Relaxed structures: RbAgS

In RbAgS, every Ag atom was replaced by Li, Na or Au. Each began in the structure of RbAgS, and the atoms and the lattice relaxed within its symmetry.

RbAgS (P-6m2), relaxed in LDA (VASP):
{"group": "P-6m2", "cell": {"a": 4.252, "c": 4.776}, "sites": [["Ag", "1d", "1/3", "2/3", 0.5], ["Rb", "1a", 0, 0, 0], ["S", "1f", "2/3", "1/3", 0.5]]}

RbAgS (P-6m2), relaxed in MS2 (VASP):
{"group": "P-6m2", "cell": {"a": 4.368, "c": 4.928}, "sites": [["Ag", "1d", "1/3", "2/3", 0.5], ["Rb", "1a", 0, 0, 0], ["S", "1f", "2/3", "1/3", 0.5]]}

RbAgS (P-6m2), relaxed in SCAN+rVV10 (VASP):
{"group": "P-6m2", "cell": {"a": 4.343, "c": 4.845}, "sites": [["Ag", "1d", "1/3", "2/3", 0.5], ["Rb", "1a", 0, 0, 0], ["S", "1f", "2/3", "1/3", 0.5]]}

RbAgS (P-6m2), relaxed in r2SCANh (VASP):
{"group": "P-6m2", "cell": {"a": 4.373, "c": 4.902}, "sites": [["Ag", "1d", "1/3", "2/3", 0.5], ["Rb", "1a", 0, 0, 0], ["S", "1f", "2/3", "1/3", 0.5]]}

RbLiS (P-6m2), relaxed in r2SCAN (VASP):
{"group": "P-6m2", "cell": {"a": 4.201, "c": 4.923}, "sites": [["Li", "1d", "1/3", "2/3", 0.5], ["Rb", "1a", 0, 0, 0], ["S", "1f", "2/3", "1/3", 0.5]]}

RbLiS (P-6m2), relaxed in LDA (VASP):
{"group": "P-6m2", "cell": {"a": 4.112, "c": 4.748}, "sites": [["Li", "1d", "1/3", "2/3", 0.5], ["Rb", "1a", 0, 0, 0], ["S", "1f", "2/3", "1/3", 0.5]]}

RbLiS (P-6m2), relaxed in MS2 (VASP):
{"group": "P-6m2", "cell": {"a": 4.181, "c": 4.916}, "sites": [["Li", "1d", "1/3", "2/3", 0.5], ["Rb", "1a", 0, 0, 0], ["S", "1f", "2/3", "1/3", 0.5]]}

RbLiS (P-6m2), relaxed in SCAN+rVV10 (VASP):
{"group": "P-6m2", "cell": {"a": 4.17, "c": 4.881}, "sites": [["Li", "1d", "1/3", "2/3", 0.5], ["Rb", "1a", 0, 0, 0], ["S", "1f", "2/3", "1/3", 0.5]]}

RbNaS (P-6m2), relaxed in PBEsol (Quantum ESPRESSO):
{"group": "P-6m2", "cell": {"a": 4.624, "c": 4.719}, "sites": [["Na", "1d", "1/3", "2/3", 0.5], ["Rb", "1a", 0, 0, 0], ["S", "1f", "2/3", "1/3", 0.5]]}

RbNaS (P-6m2), relaxed in LDA (VASP):
{"group": "P-6m2", "cell": {"a": 4.55, "c": 4.585}, "sites": [["Na", "1d", "1/3", "2/3", 0.5], ["Rb", "1a", 0, 0, 0], ["S", "1f", "2/3", "1/3", 0.5]]}

RbNaS (P-6m2), relaxed in MS2 (VASP):
{"group": "P-6m2", "cell": {"a": 4.617, "c": 4.817}, "sites": [["Na", "1d", "1/3", "2/3", 0.5], ["Rb", "1a", 0, 0, 0], ["S", "1f", "2/3", "1/3", 0.5]]}

RbNaS (P-6m2), relaxed in SCAN+rVV10 (VASP):
{"group": "P-6m2", "cell": {"a": 4.613, "c": 4.734}, "sites": [["Na", "1d", "1/3", "2/3", 0.5], ["Rb", "1a", 0, 0, 0], ["S", "1f", "2/3", "1/3", 0.5]]}

RbNaS (P-6m2), relaxed in r2SCANh (VASP):
{"group": "P-6m2", "cell": {"a": 4.631, "c": 4.788}, "sites": [["Na", "1d", "1/3", "2/3", 0.5], ["Rb", "1a", 0, 0, 0], ["S", "1f", "2/3", "1/3", 0.5]]}

RbAuS (P-6m2), unstable to distortion according to a learned potential, relaxed in PBEsol (Quantum ESPRESSO):
{"group": "P-6m2", "cell": {"a": 4.262, "c": 4.966}, "sites": [["Au", "1d", "1/3", "2/3", 0.5], ["Rb", "1a", 0, 0, 0], ["S", "1f", "2/3", "1/3", 0.5]]}

RbAuS (P-6m2), unstable to distortion according to a learned potential, relaxed in LDA (VASP):
{"group": "P-6m2", "cell": {"a": 4.226, "c": 4.848}, "sites": [["Au", "1d", "1/3", "2/3", 0.5], ["Rb", "1a", 0, 0, 0], ["S", "1f", "2/3", "1/3", 0.5]]}

RbAuS (P-6m2), unstable to distortion according to a learned potential, relaxed in MS2 (VASP):
{"group": "P-6m2", "cell": {"a": 4.305, "c": 5.009}, "sites": [["Au", "1d", "1/3", "2/3", 0.5], ["Rb", "1a", 0, 0, 0], ["S", "1f", "2/3", "1/3", 0.5]]}

RbAuS (P-6m2), unstable to distortion according to a learned potential, relaxed in SCAN+rVV10 (VASP):
{"group": "P-6m2", "cell": {"a": 4.255, "c": 4.959}, "sites": [["Au", "1d", "1/3", "2/3", 0.5], ["Rb", "1a", 0, 0, 0], ["S", "1f", "2/3", "1/3", 0.5]]}

RbAuS (P-6m2), held on the lattice of RbAgS, relaxed in r2SCAN (VASP):
{"group": "P-6m2", "cell": {"a": 4.373, "c": 4.91}, "sites": [["Au", "1d", "1/3", "2/3", 0.5], ["Rb", "1a", 0, 0, 0], ["S", "1f", "2/3", "1/3", 0.5]]}

RbAuS (P-6m2), held on the lattice of RbAgS, relaxed in PBEsol (Quantum ESPRESSO):
{"group": "P-6m2", "cell": {"a": 4.307, "c": 4.89}, "sites": [["Au", "1d", "1/3", "2/3", 0.5], ["Rb", "1a", 0, 0, 0], ["S", "1f", "2/3", "1/3", 0.5]]}

RbAuS (P-6m2), held on the lattice of RbAgS, relaxed in LDA (VASP):
{"group": "P-6m2", "cell": {"a": 4.253, "c": 4.775}, "sites": [["Au", "1d", "1/3", "2/3", 0.5], ["Rb", "1a", 0, 0, 0], ["S", "1f", "2/3", "1/3", 0.5]]}

RbAuS (P-6m2), held on the lattice of RbAgS, relaxed in MS2 (VASP):
{"group": "P-6m2", "cell": {"a": 4.368, "c": 4.928}, "sites": [["Au", "1d", "1/3", "2/3", 0.5], ["Rb", "1a", 0, 0, 0], ["S", "1f", "2/3", "1/3", 0.5]]}

RbAuS (P-6m2), held on the lattice of RbAgS, relaxed in SCAN+rVV10 (VASP):
{"group": "P-6m2", "cell": {"a": 4.343, "c": 4.844}, "sites": [["Au", "1d", "1/3", "2/3", 0.5], ["Rb", "1a", 0, 0, 0], ["S", "1f", "2/3", "1/3", 0.5]]}
